Relaxed structures: Hf2PdNiSi4

In Hf2PdNiSi4, every Hf atom was replaced by Ti, Zr or Ta. Each began in the structure of Hf2PdNiSi4, and the atoms and the lattice relaxed within its symmetry.

Hf2PdNiSi4 (Pm), relaxed in PBEsol (VASP):
{"group": "Pm", "cell": {"a": 6.033, "b": 2.962, "c": 6.814, "beta": 90.28}, "sites": [["Hf", "1a", 0.0043, 0, 0.8075], ["Hf", "1a", 0.5035, 0, 0.6965], ["Ni", "1b", 0.9943, 0.5, 0.1847], ["Pd", "1b", 0.4909, 0.5, 0.3171], ["Si", "1a", 0.1632, 0, 0.4178], ["Si", "1a", 0.691, 0, 0.0784], ["Si", "1b", 0.3207, 0.5, 0.9917], ["Si", "1b", 0.832, 0.5, 0.5062]]}

Hf2PdNiSi4 (Pm), relaxed in SCAN+rVV10 (VASP):
{"group": "Pm", "cell": {"a": 6.043, "b": 2.958, "c": 6.781, "beta": 90.34}, "sites": [["Hf", "1a", 0.0027, 0, 0.807], ["Hf", "1a", 0.503, 0, 0.6973], ["Ni", "1b", 0.9966, 0.5, 0.1868], ["Pd", "1b", 0.4906, 0.5, 0.3149], ["Si", "1a", 0.165, 0, 0.4166], ["Si", "1a", 0.6947, 0, 0.0812], ["Si", "1b", 0.3176, 0.5, 0.9915], ["Si", "1b", 0.8297, 0.5, 0.5048]]}

Ti2PdNiSi4 (Pm), relaxed in r2SCAN (VASP):
{"group": "Pm", "cell": {"a": 5.862, "b": 2.919, "c": 6.666, "beta": 90.25}, "sites": [["Ni", "1b", 0.9935, 0.5, 0.1852], ["Pd", "1b", 0.4919, 0.5, 0.3168], ["Si", "1a", 0.1625, 0, 0.4276], ["Si", "1a", 0.6912, 0, 0.0655], ["Si", "1b", 0.321, 0.5, 0.978], ["Si", "1b", 0.8308, 0.5, 0.5233], ["Ti", "1a", 0.0066, 0, 0.8045], ["Ti", "1a", 0.5025, 0, 0.6991]]}

Ti2PdNiSi4 (Pm), relaxed in PBEsol (VASP):
{"group": "Pm", "cell": {"a": 5.89, "b": 2.858, "c": 6.64, "beta": 90.22}, "sites": [["Ni", "1b", 0.9933, 0.5, 0.1833], ["Pd", "1b", 0.4918, 0.5, 0.3181], ["Si", "1a", 0.1648, 0, 0.4296], ["Si", "1a", 0.6923, 0, 0.0634], ["Si", "1b", 0.3195, 0.5, 0.9796], ["Si", "1b", 0.8283, 0.5, 0.5226], ["Ti", "1a", 0.0076, 0, 0.8048], ["Ti", "1a", 0.5023, 0, 0.6987]]}

Zr2PdNiSi4 (Pm), relaxed in PBEsol (VASP):
{"group": "Pm", "cell": {"a": 6.051, "b": 2.946, "c": 6.916, "beta": 90.12}, "sites": [["Ni", "1b", 0.9938, 0.5, 0.1851], ["Pd", "1b", 0.4923, 0.5, 0.3174], ["Si", "1a", 0.1635, 0, 0.4155], ["Si", "1a", 0.6896, 0, 0.0789], ["Si", "1b", 0.321, 0.5, 0.9978], ["Si", "1b", 0.8327, 0.5, 0.5017], ["Zr", "1a", 0.0046, 0, 0.806], ["Zr", "1a", 0.5027, 0, 0.6977]]}

Ta2PdNiSi4 (Pm), relaxed in PBEsol (VASP):
{"group": "Pm", "cell": {"a": 5.97, "b": 2.913, "c": 6.621, "beta": 90.94}, "sites": [["Ni", "1b", 0.9865, 0.5, 0.8202], ["Pd", "1b", 0.4987, 0.5, 0.6799], ["Si", "1a", 0.1625, 0, 0.5868], ["Si", "1a", 0.6903, 0, 0.9369], ["Si", "1b", 0.3237, 0.5, 0.0075], ["Si", "1b", 0.8292, 0.5, 0.4709], ["Ta", "1a", 0.0197, 0, 0.1953], ["Ta", "1a", 0.4893, 0, 0.3026]]}

Ta2PdNiSi4 (Pm), relaxed in SCAN+rVV10 (VASP):
{"group": "Pm", "cell": {"a": 5.967, "b": 2.908, "c": 6.59, "beta": 91.27}, "sites": [["Ni", "1b", 0.9857, 0.5, 0.8183], ["Pd", "1b", 0.5015, 0.5, 0.6816], ["Si", "1a", 0.1642, 0, 0.591], ["Si", "1a", 0.6921, 0, 0.9379], ["Si", "1b", 0.3214, 0.5, 0.0041], ["Si", "1b", 0.828, 0.5, 0.4691], ["Ta", "1a", 0.0228, 0, 0.1967], ["Ta", "1a", 0.4843, 0, 0.3014]]}

Ti2PdNiSi4 (Pm), held on the lattice of Hf2PdNiSi4, relaxed in r2SCAN (VASP):
{"group": "Pm", "cell": {"a": 6.02, "b": 3.033, "c": 6.807, "beta": 90.22}, "sites": [["Ni", "1b", 0.9953, 0.5, 0.1894], ["Pd", "1b", 0.4937, 0.5, 0.3126], ["Si", "1a", 0.1625, 0, 0.4245], ["Si", "1a", 0.6937, 0, 0.0703], ["Si", "1b", 0.3182, 0.5, 0.9751], ["Si", "1b", 0.8302, 0.5, 0.5243], ["Ti", "1a", 0.0046, 0, 0.8046], ["Ti", "1a", 0.5017, 0, 0.6992]]}

Ti2PdNiSi4 (Pm), held on the lattice of Hf2PdNiSi4, relaxed in PBEsol (VASP):
{"group": "Pm", "cell": {"a": 6.033, "b": 2.962, "c": 6.814, "beta": 90.28}, "sites": [["Ni", "1b", 0.9953, 0.5, 0.1866], ["Pd", "1b", 0.4925, 0.5, 0.3146], ["Si", "1a", 0.1658, 0, 0.4266], ["Si", "1a", 0.695, 0, 0.0684], ["Si", "1b", 0.3172, 0.5, 0.9775], ["Si", "1b", 0.8268, 0.5, 0.5227], ["Ti", "1a", 0.0053, 0, 0.8043], ["Ti", "1a", 0.502, 0, 0.6993]]}
